Relaxed structures: CuAuRe2O8

In CuAuRe2O8, every Cu atom was replaced by Li, Na or K. Each began in the structure of CuAuRe2O8, and the atoms and the lattice relaxed within its symmetry.

NaAuRe2O8 (I-4), held on the lattice of CuAuRe2O8, relaxed in PBEsol:
{"group": "I-4", "cell": {"a": 5.565, "c": 10.124}, "sites": [["Au", "2d", 0, 0.5, 0.75], ["Na", "2b", 0, 0, 0.5], ["O", "8g", 0.1302, 0.2221, 0.9013], ["O", "8g", 0.1306, 0.7192, 0.3489], ["Re", "2a", 0, 0, 0], ["Re", "2c", 0, 0.5, 0.25]]}
